Relaxed structures: TiWRuC

In TiWRuC, every Ru atom was replaced by Al or V. Each began in the structure of TiWRuC, and the atoms and the lattice relaxed within its symmetry.

TiWRuC (P63mc), relaxed in LDA (GPAW):
{"group": "P6_3mc", "cell": {"a": 2.916, "c": 13.227}, "sites": [["C", "2a", 0, 0, 0.4988], ["Ru", "2b", "1/3", "2/3", 0.7515], ["Ti", "2b", "1/3", "2/3", 0.4076], ["W", "2b", "1/3", "2/3", 0.0922]]}

TiWRuC (P63mc), relaxed in r2SCAN (our DFT code):
{"group": "P6_3mc", "cell": {"a": 2.954, "c": 13.401}, "sites": [["C", "2a", 0, 0, 0.4989], ["Ru", "2b", "1/3", "2/3", 0.7513], ["Ti", "2b", "1/3", "2/3", 0.4076], ["W", "2b", "1/3", "2/3", 0.0922]]}

TiWRuC (P63mc), relaxed in PW91 (SIESTA):
{"group": "P6_3mc", "cell": {"a": 2.972, "c": 13.479}, "sites": [["C", "2a", 0, 0, 0.4987], ["Ru", "2b", "1/3", "2/3", 0.7515], ["Ti", "2b", "1/3", "2/3", 0.4079], ["W", "2b", "1/3", "2/3", 0.0919]]}

TiWAlC (P63mc), relaxed in PBEsol (our DFT code):
{"group": "P6_3mc", "cell": {"a": 2.994, "c": 13.554}, "sites": [["Al", "2b", "1/3", "2/3", 0.7492], ["C", "2a", 0, 0, 0.4988], ["Ti", "2b", "1/3", "2/3", 0.4139], ["W", "2b", "1/3", "2/3", 0.0881]]}

TiWAlC (P63mc), relaxed in PW91 (SIESTA):
{"group": "P6_3mc", "cell": {"a": 3.027, "c": 13.687}, "sites": [["Al", "2b", "1/3", "2/3", 0.749], ["C", "2a", 0, 0, 0.4989], ["Ti", "2b", "1/3", "2/3", 0.414], ["W", "2b", "1/3", "2/3", 0.0882]]}

TiWVC (P63mc), unstable to distortion according to a learned potential, relaxed in LDA (GPAW):
{"group": "P6_3mc", "cell": {"a": 2.9, "c": 13.731}, "sites": [["C", "2a", 0, 0, 0.4998], ["Ti", "2b", "1/3", "2/3", 0.4092], ["V", "2b", "1/3", "2/3", 0.7511], ["W", "2b", "1/3", "2/3", 0.09]]}

TiWAlC (P63mc), held on the lattice of TiWRuC, relaxed in PBEsol (our DFT code):
{"group": "P6_3mc", "cell": {"a": 2.936, "c": 13.341}, "sites": [["Al", "2b", "1/3", "2/3", 0.7504], ["C", "2a", 0, 0, 0.498], ["Ti", "2b", "1/3", "2/3", 0.4118], ["W", "2b", "1/3", "2/3", 0.0898]]}

TiWAlC (P63mc), held on the lattice of TiWRuC, relaxed in LDA (GPAW):
{"group": "P6_3mc", "cell": {"a": 2.916, "c": 13.227}, "sites": [["Al", "2b", "1/3", "2/3", 0.7505], ["C", "2a", 0, 0, 0.4982], ["Ti", "2b", "1/3", "2/3", 0.4114], ["W", "2b", "1/3", "2/3", 0.0899]]}
